TiW3N2 (Imm2)

This crystal was built from TiMo3N2 (Imm2; itself made from Mo2N by substitution) by replacing Mo by W.

Structure relaxed by r2SCAN in the program VASP. Relaxed separately: PBEsol (VASP) and the machine-learned potential PET-OMat-S.

Computing times, on virtual CPUs of a shared Intel Xeon server
Method | k-points | One run
r2SCAN (VASP) | 13×13×13 | not given
r2SCAN (GPAW) | 13×13×13 | 18 min on 8 CPUs
PBEsol (VASP) | 13×13×13 | not given
LAK (VASP) | 13×13×13 | not given
PET-OMat-S | n/a | under 1 s on 1 CPU
One run is the wall time to compute the 6-atom cell from scratch, at fixed geometry with those k-points, plus any analysis of its bands, orbitals and charges, which differs between methods.

The density of states is a broadened average over interpolated bands, and can be 20% or more from the value at the Fermi level itself.

The crystal is orthorhombic, Imm2 (No. 44), with a = 4.258 Å, b = 4.260 Å, c = 7.935 Å. Its sites are N 2b (1/2, 0, 0.255), 2a (0, 0, 0.495); Ti 2a (0, 0, 0.760); W 2b (0, 1/2, 0.487), 2a (0, 0, 0.229), 2b (0, 1/2, 0.024).

Formation energy (eV/atom): r2SCAN gives −0.537, PBEsol gives −0.624, PET-OMat-S gives −0.425
Volume per atom (Å³): r2SCAN gives 12.00, PBEsol gives 11.80, PET-OMat-S gives 12.24
Bulk modulus (GPa): PET-OMat-S gives 288
Density of states at E_F (states/eV per atom): r2SCAN gives 0.33, PBEsol gives 0.36

It has no band gap in r2SCAN, and the states at the Fermi level are mainly W d.

At 0 K, PET-OMat-S finds no imaginary vibration in a supercell of 48 atoms.